Relaxed structures from a DFT study of interstitial Mo in ZrO2 (P21/c)

They can include metastable forms and reference structures, such as a clean host or a free molecule. Learned potentials proposed many of the starting structures, and made any amorphous part.

A periodic cell (MoO48Zr24, charge +4), relaxed in r2SCAN:
73
Lattice="6.0144 -5.2253 -5.2696 6.0144 5.2253 -5.2696 3.4302 0 10.5104" pbc="T T T"
O 8.57 0.899 -7.061
Zr 10.273 -0.233 -6.797
Zr 7.401 2.461 -6.351
Zr 7.352 -2.792 -6.328
O 9.089 -1.77 -6.094
O 10.967 1.244 -5.368
O 11.391 -1.318 -5.185
O 6.248 -1.248 -5.165
O 6.312 3.969 -5.136
O 8.086 -3.499 -4.426
O 8.13 1.767 -4.435
Zr 9.816 -2.465 -4.176
Zr 9.869 2.791 -4.2
Zr 4.754 -2.445 -4.124
Zr 11.939 0.036 -3.751
Zr 6.943 0.231 -3.733
O 8.649 -0.901 -3.467
O 5.39 -3.878 -2.723
O 5.334 1.347 -2.743
O 10.422 1.276 -2.707
O 10.977 -1.415 -2.57
O 5.817 -1.35 -2.535
O 5.87 3.876 -2.514
O 2.392 0.848 -1.852
O 7.63 0.805 -1.788
O 12.769 0.868 -1.757
O 7.663 -4.389 -1.71
Zr 9.361 -0.253 -1.576
Zr 4.254 -0.179 -1.546
Zr 14.596 -0.23 -1.495
Zr 6.452 -2.788 -1.138
Zr 6.498 2.385 -1.12
Zr 11.325 2.309 -0.948
O 8.276 -1.83 -0.802
O 3.118 -1.728 -0.834
O 8.267 3.422 -0.838
O 4.892 1.252 -0.122
O 10.735 -1.195 0
O 9.918 1.193 -0.02
O 5.434 -1.258 0.056
O 12.375 1.829 0.788
Zr 9.331 -2.311 0.926
O 7.186 1.79 0.868
O 7.103 -3.395 0.958
Zr 8.891 2.871 1.141
Zr 6.053 0.224 1.479
Zr 0.937 0.176 1.559
Zr 11.288 0.255 1.557
O 7.883 -0.874 1.741
O 13.019 -0.807 1.768
O 7.76 4.445 1.79
O 2.789 -0.852 1.858
O 4.531 1.261 2.535
O 9.252 -3.654 2.616
Mo 7.323 -2.616 2.624
O 5.352 -1.559 2.645
O 9.671 1.413 2.554
O 10.23 -1.279 2.687
O 10.104 3.965 2.713
O 6.875 0.78 3.46
Zr 8.708 -0.041 3.732
Zr 3.338 -0.177 3.755
Zr 5.745 2.351 4.109
O 7.512 -1.826 4.295
O 7.449 3.431 4.382
O 9.201 -3.971 5.195
O 4.107 1.269 5.173
O 9.256 1.313 5.168
O 4.514 -1.274 5.351
O 6.367 1.801 6.089
Zr 8.136 2.838 6.373
Zr 5.295 0.166 6.761
O 6.982 -0.838 6.96

A periodic cell (MoO48Zr24, charge +4, atomic moments summing to 1.8 μB), relaxed in r2SCAN:
73
Lattice="6.0144 -5.2253 -5.2696 6.0144 5.2253 -5.2696 3.4302 0 10.5104" pbc="T T T"
O 8.564 0.885 -7.049
Zr 10.281 -0.23 -6.8
Zr 7.351 -2.784 -6.335
Zr 7.397 2.445 -6.345
O 9.096 -1.771 -6.1
O 10.972 1.257 -5.36
O 6.245 -1.261 -5.17
O 11.403 -1.3 -5.192
O 6.312 3.967 -5.135
O 8.09 -3.493 -4.432
O 8.123 1.768 -4.429
Zr 9.822 -2.448 -4.184
Zr 9.868 2.782 -4.192
Zr 4.742 -2.438 -4.13
Zr 11.964 0.079 -3.771
Zr 6.937 0.227 -3.729
O 8.655 -0.887 -3.481
O 5.39 -3.88 -2.724
O 5.329 1.346 -2.739
O 10.439 1.283 -2.697
O 10.994 -1.403 -2.588
O 5.815 -1.348 -2.534
O 5.875 3.876 -2.52
O 7.64 0.82 -1.798
O 2.391 0.851 -1.848
O 12.778 0.919 -1.778
O 7.666 -4.384 -1.736
Zr 9.383 -0.229 -1.598
Zr 4.253 -0.189 -1.537
Zr 14.61 -0.233 -1.493
Zr 6.463 -2.792 -1.129
Zr 6.496 2.385 -1.126
Zr 11.324 2.351 -0.865
O 8.279 -1.797 -0.841
O 3.114 -1.734 -0.827
O 8.264 3.424 -0.826
O 4.892 1.256 -0.123
O 10.725 -1.202 -0.019
O 9.924 1.199 -0.001
O 5.436 -1.26 0.066
Zr 9.324 -2.353 0.845
O 12.369 1.797 0.823
O 7.251 -3.438 0.868
O 7.187 1.77 0.859
Zr 8.875 2.862 1.167
Zr 0.938 0.186 1.548
Zr 6.039 0.229 1.476
Zr 11.266 0.227 1.579
O 7.87 -0.924 1.763
O 13.01 -0.822 1.779
O 7.751 4.424 1.82
O 2.796 -0.853 1.856
O 4.529 1.261 2.524
O 9.255 -3.631 2.6
Mo 7.32 -2.616 2.627
O 9.655 1.401 2.569
O 5.367 -1.59 2.656
O 10.211 -1.286 2.678
O 10.105 3.963 2.726
O 6.884 0.799 3.431
Zr 3.321 -0.182 3.748
Zr 8.685 -0.082 3.751
Zr 5.759 2.361 4.084
O 7.381 -1.787 4.383
O 7.448 3.452 4.391
O 4.133 1.261 5.139
O 9.198 -3.969 5.186
O 9.246 1.297 5.174
O 4.486 -1.265 5.382
O 6.372 1.799 6.076
Zr 8.139 2.837 6.377
Zr 5.303 0.177 6.771
O 6.97 -0.843 6.987

A periodic cell (MoO48Zr24, charge +6), relaxed in r2SCAN:
73
Lattice="6.0144 -5.2253 -5.2696 6.0144 5.2253 -5.2696 3.4302 0 10.5104" pbc="T T T"
O 8.596 0.922 -7.069
Zr 10.295 -0.228 -6.807
Zr 7.385 -2.761 -6.316
Zr 7.401 2.465 -6.349
O 9.103 -1.758 -6.081
O 10.977 1.258 -5.367
O 6.238 -1.262 -5.165
O 11.399 -1.314 -5.199
O 6.312 3.968 -5.142
O 8.098 -3.513 -4.436
O 8.118 1.755 -4.446
Zr 9.822 -2.469 -4.177
Zr 9.839 2.761 -4.209
Zr 4.767 -2.464 -4.123
Zr 4.716 2.837 -4.129
Zr 11.91 0.041 -3.781
Zr 6.924 0.225 -3.723
O 8.624 -0.925 -3.462
O 5.402 -3.885 -2.734
O 5.314 1.349 -2.735
O 10.388 1.252 -2.697
O 10.984 -1.433 -2.598
O 5.803 -1.344 -2.527
O 5.89 3.873 -2.523
O 2.361 0.867 -1.888
O 7.619 0.809 -1.792
O 12.719 1.018 -1.825
O 7.637 -4.37 -1.702
Zr 9.349 -0.244 -1.618
Zr 4.248 -0.175 -1.535
Zr 14.618 -0.238 -1.477
Zr 6.436 -2.766 -1.137
Zr 6.489 2.383 -1.128
O 8.273 -1.802 -0.773
O 3.106 -1.712 -0.821
Zr 11.207 2.313 -0.824
O 8.261 3.412 -0.797
O 10.786 -1.172 -0.055
O 4.891 1.253 -0.115
O 9.863 1.173 0.033
O 5.428 -1.252 0.074
Zr 9.441 -2.307 0.799
O 12.375 1.804 0.753
O 7.136 -3.373 0.946
O 7.17 1.767 0.894
Zr 8.836 2.888 1.194
Zr 0.944 0.171 1.546
Zr 6.031 0.228 1.463
Zr 11.301 0.245 1.596
O 7.924 -1.025 1.81
O 13.031 -0.811 1.772
O 7.743 4.498 1.825
O 2.825 -0.867 1.897
O 4.545 1.212 2.537
O 9.114 -3.465 2.636
Mo 7.326 -2.621 2.629
O 5.507 -1.755 2.619
O 9.666 1.429 2.578
O 10.262 -1.256 2.675
O 10.089 4.011 2.716
O 6.893 0.728 3.426
Zr 3.265 -0.157 3.78
Zr 8.739 -0.044 3.76
Zr 5.798 2.332 4.057
O 7.485 -1.849 4.306
O 7.464 3.453 4.358
O 9.206 -3.977 5.174
O 4.127 1.262 5.159
O 9.251 1.31 5.181
O 4.489 -1.262 5.366
O 6.374 1.809 6.047
Zr 5.358 0.152 6.74
O 6.999 -0.859 6.956

A periodic cell (MoO48Zr24, charge +3, atomic moments summing to 0.9 μB), relaxed in r2SCAN:
73
Lattice="6.0144 -5.2253 -5.2696 6.0144 5.2253 -5.2696 3.4302 0 10.5104" pbc="T T T"
O 8.55 0.868 -7.042
Zr 10.273 -0.231 -6.799
Zr 7.398 2.437 -6.351
Zr 7.341 -2.795 -6.337
O 9.094 -1.777 -6.103
O 10.967 1.254 -5.363
O 6.251 -1.258 -5.167
O 11.4 -1.3 -5.188
O 6.312 3.965 -5.135
O 8.086 -3.485 -4.425
O 8.124 1.774 -4.427
Zr 9.821 -2.439 -4.178
Zr 9.877 2.792 -4.191
Zr 4.735 -2.428 -4.124
Zr 11.98 0.081 -3.762
Zr 6.946 0.228 -3.729
O 8.668 -0.871 -3.487
O 5.385 -3.879 -2.721
O 5.335 1.346 -2.741
O 10.457 1.296 -2.711
O 10.995 -1.393 -2.577
O 5.819 -1.349 -2.537
O 5.868 3.877 -2.519
O 2.405 0.846 -1.832
O 7.647 0.824 -1.798
O 12.791 0.855 -1.759
O 7.675 -4.392 -1.744
Zr 9.4 -0.224 -1.577
Zr 4.254 -0.191 -1.54
Zr 14.605 -0.237 -1.499
Zr 6.471 -2.801 -1.134
Zr 6.501 2.386 -1.123
O 8.273 -1.799 -0.867
Zr 11.41 2.358 -0.915
O 3.118 -1.742 -0.835
O 8.261 3.434 -0.84
O 4.892 1.258 -0.124
O 10.698 -1.212 0.007
O 9.95 1.209 -0.026
O 5.44 -1.262 0.062
O 7.193 1.784 0.849
O 12.376 1.797 0.849
O 7.249 -3.459 0.857
Zr 9.238 -2.361 0.896
Zr 8.906 2.853 1.139
Zr 6.044 0.234 1.481
Zr 0.936 0.189 1.552
Zr 11.25 0.222 1.558
O 7.858 -0.858 1.742
O 2.781 -0.849 1.841
O 13.002 -0.825 1.778
O 7.766 4.407 1.807
O 4.519 1.285 2.527
O 9.313 -3.707 2.597
Mo 7.32 -2.615 2.626
O 9.654 1.392 2.559
O 5.311 -1.517 2.659
O 10.194 -1.299 2.691
O 10.114 3.939 2.724
O 6.869 0.817 3.444
Zr 3.352 -0.191 3.741
Zr 8.668 -0.083 3.743
Zr 5.728 2.37 4.111
O 7.383 -1.766 4.393
O 7.442 3.438 4.401
O 4.122 1.26 5.149
O 9.194 -3.966 5.19
O 9.249 1.297 5.17
O 4.498 -1.263 5.373
O 6.373 1.789 6.091
Zr 8.133 2.837 6.374
Zr 5.271 0.186 6.778
O 6.961 -0.835 6.994

A periodic cell (MoO48Zr24, charge +5, atomic moments summing to 0.9 μB), relaxed in r2SCAN:
73
Lattice="6.0144 -5.2253 -5.2696 6.0144 5.2253 -5.2696 3.4302 0 10.5104" pbc="T T T"
O 8.585 0.913 -7.064
Zr 10.285 -0.232 -6.799
Zr 7.366 -2.778 -6.324
Zr 7.401 2.466 -6.346
O 9.094 -1.764 -6.089
O 10.972 1.25 -5.364
O 6.242 -1.254 -5.167
O 11.396 -1.316 -5.192
O 6.311 3.971 -5.137
O 8.092 -3.507 -4.432
O 8.125 1.761 -4.439
Zr 9.819 -2.469 -4.181
Zr 9.856 2.777 -4.203
Zr 4.76 -2.453 -4.122
Zr 11.923 0.039 -3.762
Zr 6.934 0.229 -3.731
O 8.634 -0.916 -3.466
O 5.395 -3.881 -2.726
O 5.324 1.348 -2.741
O 10.405 1.262 -2.697
O 10.978 -1.427 -2.584
O 5.81 -1.347 -2.532
O 5.88 3.875 -2.517
O 2.378 0.857 -1.869
O 7.623 0.805 -1.791
O 12.751 0.94 -1.786
O 7.65 -4.38 -1.704
Zr 9.35 -0.253 -1.603
Zr 4.251 -0.177 -1.542
Zr 14.604 -0.229 -1.487
Zr 6.443 -2.776 -1.137
Zr 6.493 2.384 -1.124
Zr 11.251 2.304 -0.885
O 8.278 -1.82 -0.785
O 3.112 -1.718 -0.826
O 8.267 3.414 -0.819
O 4.892 1.251 -0.121
O 10.763 -1.183 -0.028
O 9.888 1.181 0.007
O 5.43 -1.255 0.063
O 12.371 1.819 0.766
Zr 9.399 -2.303 0.862
O 7.18 1.776 0.881
O 7.116 -3.382 0.955
Zr 8.862 2.881 1.17
Zr 6.045 0.223 1.471
Zr 0.94 0.174 1.554
Zr 11.3 0.252 1.583
O 7.898 -0.946 1.771
O 13.027 -0.807 1.771
O 7.748 4.467 1.805
O 2.808 -0.859 1.878
O 4.54 1.233 2.536
O 9.188 -3.568 2.622
Mo 7.323 -2.618 2.628
O 5.429 -1.652 2.633
O 9.671 1.424 2.565
O 10.246 -1.266 2.677
O 10.095 3.991 2.716
O 6.888 0.758 3.444
Zr 8.725 -0.042 3.741
Zr 3.3 -0.165 3.766
Zr 5.774 2.341 4.08
O 7.504 -1.839 4.297
O 7.455 3.444 4.37
O 9.204 -3.972 5.188
O 4.117 1.268 5.166
O 9.253 1.312 5.173
O 4.502 -1.271 5.357
O 6.368 1.808 6.069
Zr 8.141 2.838 6.376
Zr 5.325 0.159 6.753
O 6.988 -0.848 6.956

A periodic cell (MoO96Zr48, charge +4), relaxed in r2SCAN:
145
Lattice="-4.2916 10.4506 -5.2504 -4.2916 -10.4506 -5.2504 -6.8758 0 10.5295" pbc="T T T"
Zr -7.659 0.19 -8.974
O -9.211 1.343 -7.981
O -8.735 -1.35 -7.76
O -6.99 -4.402 -7.03
O -6.94 0.822 -7.001
Zr -10.317 -0.206 -6.766
Zr -8.127 -2.832 -6.346
Zr -8.119 2.412 -6.333
O -6.338 -1.81 -6.075
O -6.361 3.454 -6.084
O -4.534 1.254 -5.354
O -4.524 -9.203 -5.347
O -4.691 -4.056 -5.273
O -9.698 1.296 -5.349
O -4.528 6.476 -5.35
O -9.204 -1.248 -5.143
O -7.434 -3.436 -4.372
O -7.371 1.775 -4.409
Zr -10.775 -2.382 -4.15
Zr -5.61 2.814 -4.162
Zr -5.608 -7.622 -4.135
Zr -5.711 -2.396 -4.081
Zr -5.606 8.061 -4.147
Zr -3.396 -5.067 -3.682
Zr -8.558 -5.014 -3.709
Zr -3.381 0.195 -3.714
Zr -8.567 0.253 -3.728
Zr -8.473 5.41 -3.748
Zr -3.415 5.435 -3.727
O -6.788 4.407 -3.494
O -6.799 -6.064 -3.435
O -11.95 -0.851 -3.432
O -6.824 -0.826 -3.448
O -10.123 -3.861 -2.72
O -4.954 -3.874 -2.699
O -4.961 1.343 -2.737
O -10.121 1.385 -2.716
O -4.998 6.578 -2.732
O -4.48 -6.566 -2.506
O -9.624 -1.332 -2.52
O -4.487 -1.348 -2.543
O -9.664 3.949 -2.513
O -4.522 3.885 -2.511
O -2.618 -4.397 -1.793
O -2.641 0.843 -1.807
O -12.952 0.851 -1.766
O -7.801 0.877 -1.79
O -7.934 6.095 -1.837
O -7.801 -4.338 -1.734
Zr -6.046 -0.154 -1.561
Zr -6.06 -5.418 -1.529
Zr -11.212 -0.21 -1.51
Zr -6.073 5.038 -1.519
Zr -8.999 -2.788 -1.15
Zr -3.729 -2.825 -1.162
Zr -8.97 2.412 -1.094
Zr -3.832 2.4 -1.107
Zr -8.979 7.674 -1.048
O -2.007 -1.786 -0.871
O -7.23 -6.935 -0.793
O -12.366 -1.77 -0.799
O -7.184 -1.757 -0.797
O -2.083 3.428 -0.823
O -7.249 3.511 -0.832
O -7.244 8.722 -0.82
O -10.506 -3.983 -0.084
O -5.369 -3.933 -0.084
O -10.548 1.279 -0.091
O -5.402 1.299 -0.099
O -10.571 6.484 -0.051
O -5.432 6.501 -0.112
O -4.748 -1.165 0.03
O -10.1 -6.526 0.118
O -4.906 -6.478 0.109
O -10.037 -1.256 0.088
O -10.061 3.95 0.128
O -4.918 3.982 0.104
O -3.102 -3.412 0.831
O -8.204 1.746 0.825
O -3.066 1.801 0.831
O -8.242 6.999 0.835
O -8.22 -8.67 0.855
O -13.366 -3.492 0.858
Zr -6.157 -2.295 0.934
O -13.361 1.72 0.868
O -8.354 -3.388 0.968
Zr -6.495 -7.592 1.119
Zr -11.629 -2.444 1.086
Zr -11.64 2.817 1.131
Zr -6.476 2.859 1.088
Zr -9.411 0.259 1.491
Zr -4.164 0.277 1.535
Zr -9.397 5.44 1.547
Zr -9.537 -5.188 1.551
O -7.712 -6.036 1.826
O -7.605 -0.871 1.763
O -2.452 -0.821 1.789
O -12.808 4.353 1.825
O -7.657 4.378 1.802
O -12.68 -0.866 1.869
O -10.944 1.283 2.547
O -5.799 1.38 2.533
O -11.062 -3.945 2.585
O -6.217 -3.662 2.623
Mo -8.154 -2.614 2.643
O -10.985 6.562 2.557
O -10.12 -1.551 2.67
O -5.254 -1.277 2.701
O -5.336 3.898 2.747
O -10.518 -6.602 2.754
O -10.487 3.846 2.752
O -10.485 9.09 2.756
O -8.711 -4.353 3.526
O -8.605 0.817 3.46
O -3.466 0.903 3.461
O -8.659 6.08 3.468
Zr -6.781 -0.034 3.736
Zr -6.936 4.999 3.725
Zr -12.153 -5.497 3.752
Zr -6.906 -5.482 3.797
Zr -12.129 -0.187 3.779
Zr -12.041 4.976 3.764
Zr -9.842 -8.08 4.198
Zr -9.823 2.371 4.167
Zr -4.629 2.438 4.166
Zr -9.833 7.612 4.188
O -7.974 -1.828 4.318
Zr -10.158 -2.924 4.351
O -8.097 3.449 4.432
O -8.112 -6.97 4.46
O -6.218 1.304 5.17
O -10.915 -6.521 5.386
O -10.949 -1.29 5.373
O -5.815 -1.24 5.369
O -10.91 3.933 5.385
O -10.886 9.178 5.398
O -9.133 -3.464 6.086
O -9.089 1.714 6.081
Zr -7.32 -2.435 6.437
Zr -7.398 2.791 6.372
Zr -5.09 0.23 6.813
O -8.516 -0.882 7.021
O -8.559 4.327 7.077
O -6.69 1.331 7.79
Zr -7.759 -0.207 8.996

A periodic cell (MoO96Zr48, charge +2, atomic moments summing to 1.8 μB), relaxed in r2SCAN:
145
Lattice="-4.2916 10.4506 -5.2504 -4.2916 -10.4506 -5.2504 -6.8758 0 10.5295" pbc="T T T"
Zr -7.892 0.251 -8.759
O -8.823 -1.345 -7.744
O -6.928 -4.34 -7.063
O -6.982 0.861 -6.975
Zr -10.421 -0.216 -6.714
Zr -8.106 -2.83 -6.332
Zr -8.131 2.452 -6.301
O -6.377 -1.746 -6.074
O -6.371 3.491 -6.065
O -4.536 -3.946 -5.361
O -4.518 6.529 -5.358
O -4.585 -9.143 -5.32
O -9.686 1.266 -5.325
O -4.54 1.274 -5.344
O -9.206 -1.267 -5.156
O -7.369 -3.469 -4.415
O -7.361 1.797 -4.391
O -7.354 7.009 -4.383
Zr -10.76 -2.452 -4.179
Zr -5.66 -7.591 -4.145
Zr -5.613 -2.404 -4.145
Zr -5.605 2.848 -4.135
Zr -5.645 8.046 -4.134
Zr -8.472 0.215 -3.767
Zr -8.552 -5.02 -3.717
Zr -3.392 -4.99 -3.713
Zr -3.386 0.221 -3.71
Zr -8.544 5.443 -3.703
Zr -3.381 5.456 -3.729
O -11.911 -0.862 -3.505
O -6.747 -0.833 -3.471
O -6.806 -6.062 -3.443
O -6.795 4.383 -3.449
O -10.13 -3.909 -2.72
O -4.957 -3.867 -2.722
O -10.069 1.345 -2.736
O -4.959 1.354 -2.719
O -4.963 6.574 -2.73
O -5.082 -9.028 -2.646
O -9.519 -1.424 -2.585
O -4.47 -6.543 -2.511
O -4.451 -1.344 -2.499
O -9.639 3.876 -2.5
O -4.473 3.892 -2.508
O -7.795 -4.39 -1.788
O -2.629 -4.335 -1.786
O -7.821 0.815 -1.776
O -12.908 0.891 -1.824
O -2.63 0.872 -1.787
O -7.806 6.067 -1.78
Zr -10.999 -0.252 -1.723
Zr -6.048 -5.432 -1.514
Zr -6.048 -0.222 -1.512
Zr -6.055 5.008 -1.527
Zr -8.94 -2.86 -1.086
Zr -3.798 -2.809 -1.089
Zr -8.954 2.406 -1.097
Zr -3.833 2.398 -1.09
Zr -8.997 7.602 -1.094
O -12.324 -1.794 -0.885
O -7.232 -6.981 -0.815
O -7.201 -1.781 -0.83
O -1.984 -1.747 -0.793
O -7.246 3.441 -0.848
O -2.105 3.502 -0.817
O -7.241 8.654 -0.839
O -10.539 -3.981 -0.084
O -5.36 -3.95 -0.1
O -5.419 1.262 -0.101
O -10.557 6.471 -0.09
O -5.391 6.484 -0.108
Mo -12.884 0 0.025
O -10.815 1.15 -0.049
O -10.065 -6.505 0.13
O -4.918 -6.485 0.128
O -10.014 -1.309 0.089
O -4.89 -1.263 0.121
O -10.082 3.921 0.127
O -4.95 3.949 0.12
O -8.223 -8.706 0.842
O -13.344 -3.474 0.823
O -8.204 -3.501 0.837
O -8.329 1.748 0.812
O -3.107 1.778 0.848
O -8.229 6.959 0.834
O -13.444 1.795 0.934
Zr -6.494 -7.621 1.102
Zr -11.575 -2.495 1.12
Zr -6.477 -2.398 1.11
Zr -6.511 2.809 1.109
Zr -11.635 2.864 1.166
Zr -9.382 -5.026 1.544
Zr -4.261 0.221 1.532
Zr -9.403 5.433 1.536
Zr -9.431 0.177 1.554
O -7.672 -6.11 1.832
O -7.678 -0.87 1.805
O -2.489 -0.817 1.797
O -7.679 4.336 1.805
O -12.825 4.377 1.844
O -12.86 -0.892 1.873
O -10.965 -3.895 2.541
O -5.836 -3.892 2.528
O -5.859 1.343 2.519
O -10.979 6.57 2.536
O -11.013 1.341 2.564
O -10.517 -1.356 2.747
O -5.35 -1.354 2.74
O -5.352 3.866 2.741
O -10.464 9.11 2.737
O -10.512 -6.556 2.757
O -10.497 3.881 2.763
O -8.657 -4.37 3.473
O -8.675 0.85 3.46
O -3.563 0.832 3.49
O -8.652 6.073 3.455
Zr -6.927 -5.456 3.749
Zr -6.923 -0.221 3.73
Zr -6.917 4.99 3.733
Zr -12.094 -5.425 3.755
Zr -12.065 -0.208 3.798
Zr -12.073 5.017 3.763
Zr -9.841 7.586 4.133
Zr -9.901 -7.956 4.178
Zr -9.824 -2.834 4.183
Zr -9.835 2.389 4.177
Zr -4.696 2.403 4.165
O -8.098 -1.749 4.449
O -8.096 3.463 4.443
O -8.132 -6.977 4.476
O -6.264 1.259 5.16
O -10.937 -6.47 5.383
O -10.921 -1.259 5.388
O -5.77 -1.275 5.365
O -10.92 3.979 5.389
O -10.67 9.297 5.351
O -9.09 -3.463 6.106
O -9.087 1.748 6.1
Zr -7.351 -2.389 6.372
Zr -7.361 2.834 6.366
Zr -5.119 0.209 6.752
O -8.511 -0.851 7.089
O -8.529 4.369 7.076
O -6.667 1.356 7.801
Zr -7.755 -0.178 8.995

A periodic cell (MoO96Zr48), relaxed in r2SCAN:
145
Lattice="-4.2916 10.4506 -5.2504 -4.2916 -10.4506 -5.2504 -6.8758 0 10.5295" pbc="T T T"
Zr -7.687 0.216 -8.984
O -8.776 -1.344 -7.765
O -6.945 -4.348 -7.066
O -6.906 0.909 -7.082
Zr -10.343 -0.208 -6.782
Zr -8.121 -2.829 -6.355
Zr -8.104 2.406 -6.351
O -6.392 -1.737 -6.063
O -6.417 3.517 -5.98
O -4.542 -9.164 -5.37
O -4.53 -3.957 -5.382
O -9.682 1.277 -5.373
O -4.532 6.492 -5.401
O -4.545 1.259 -5.344
O -9.207 -1.26 -5.135
O -7.345 6.967 -4.459
O -7.371 -3.479 -4.436
O -7.367 1.734 -4.429
Zr -5.635 -2.397 -4.152
Zr -5.621 8.053 -4.164
Zr -5.664 -7.623 -4.145
Zr -10.788 -2.383 -4.142
Zr -5.632 2.839 -4.133
Zr -8.513 5.443 -3.763
Zr -3.453 -5.073 -3.687
Zr -8.56 -4.999 -3.732
Zr -8.549 0.222 -3.725
Zr -3.414 0.224 -3.716
Zr -3.404 5.448 -3.743
O -6.834 -6.083 -3.458
O -11.979 -0.87 -3.417
O -6.816 -0.866 -3.44
O -6.814 4.349 -3.413
O -4.96 -9.111 -2.748
O -10.141 -3.877 -2.734
O -4.991 -3.872 -2.743
O -10.124 1.344 -2.734
O -4.979 1.345 -2.724
O -4.976 6.572 -2.75
O -4.557 -6.579 -2.491
O -9.649 -1.334 -2.503
O -4.487 -1.342 -2.518
O -9.611 3.864 -2.54
O -4.49 3.885 -2.501
O -2.634 -4.372 -1.824
O -7.814 -4.346 -1.822
O -7.799 0.888 -1.798
O -2.657 0.87 -1.79
O -12.884 0.991 -1.841
O -7.785 6.109 -1.822
Zr -6.087 -5.432 -1.522
Zr -11.221 -0.206 -1.517
Zr -6.061 -0.218 -1.525
Zr -6.066 5.012 -1.516
Zr -8.988 -2.829 -1.106
Zr -3.804 -2.84 -1.13
Zr -8.976 2.397 -1.099
Zr -3.838 2.399 -1.099
Zr -8.945 7.636 -1.12
O -7.246 -6.966 -0.825
O -12.43 -1.701 -0.79
O -7.256 -1.728 -0.828
O -2.08 -1.737 -0.832
O -7.274 3.511 -0.789
O -2.118 3.486 -0.826
O -7.232 8.725 -0.815
O -10.566 -3.947 -0.103
O -5.382 -3.95 -0.146
O -10.548 1.274 -0.102
O -5.416 1.264 -0.108
O -5.406 6.502 -0.114
O -10.066 -6.488 0.119
O -4.924 -6.488 0.109
O -10.078 -1.267 0.126
O -4.914 -1.269 0.099
O -10.194 4.028 0.135
O -4.935 3.957 0.119
O -8.196 -8.729 0.781
O -13.395 -3.464 0.834
O -8.2 -3.512 0.764
O -13.337 1.635 0.752
O -8.238 1.747 0.824
O -3.093 1.744 0.82
Mo -11.906 5.334 0.78
O -8.218 6.977 0.812
Zr -6.477 -7.628 1.087
Zr -11.661 -2.382 1.122
Zr -6.484 -2.394 1.07
Zr -6.489 2.82 1.113
Zr -11.624 2.712 1.173
Zr -9.436 -4.984 1.513
Zr -9.384 0.201 1.541
Zr -4.253 0.208 1.518
Zr -9.351 5.435 1.594
O -7.729 -6.158 1.792
O -7.67 -0.89 1.816
O -2.515 -0.874 1.796
O -12.84 -0.89 1.858
O -7.661 4.308 1.862
O -13.063 4.025 2.017
O -5.777 -3.867 2.434
O -11.033 6.601 2.43
O -11.01 -3.877 2.52
O -5.825 1.339 2.516
O -10.952 1.275 2.573
O -5.34 -1.34 2.729
O -5.336 3.881 2.749
O -10.508 -6.541 2.76
O -10.497 -1.356 2.76
O -10.436 3.796 2.85
O -8.62 -4.219 3.322
O -8.617 0.879 3.446
O -3.496 0.87 3.43
O -8.663 6.104 3.49
Zr -6.886 -5.373 3.563
Zr -6.903 -0.206 3.73
Zr -12.061 4.945 3.721
Zr -12.095 -5.439 3.753
Zr -12.076 -0.226 3.763
Zr -6.911 4.99 3.755
Zr -4.68 2.393 4.146
Zr -9.839 -8.02 4.19
Zr -9.851 -2.826 4.152
Zr -9.817 2.358 4.207
Zr -9.847 7.635 4.166
O -8.13 -1.683 4.478
O -8.097 3.485 4.479
O -8.247 -6.713 4.608
O -6.26 -3.846 5.039
O -6.261 1.294 5.153
O -10.991 -6.512 5.394
O -10.929 -1.275 5.394
O -5.749 -1.208 5.359
O -10.936 3.948 5.409
O -10.93 9.19 5.382
O -9.069 -3.506 6.111
O -9.079 1.739 6.13
Zr -7.323 -2.262 6.353
Zr -7.351 2.846 6.383
Zr -5.101 0.268 6.79
O -8.55 -0.84 7.1
O -8.545 4.367 7.078
O -6.681 1.366 7.794
O -6.197 -1.305 8.008
Zr -7.789 -0.192 9.011
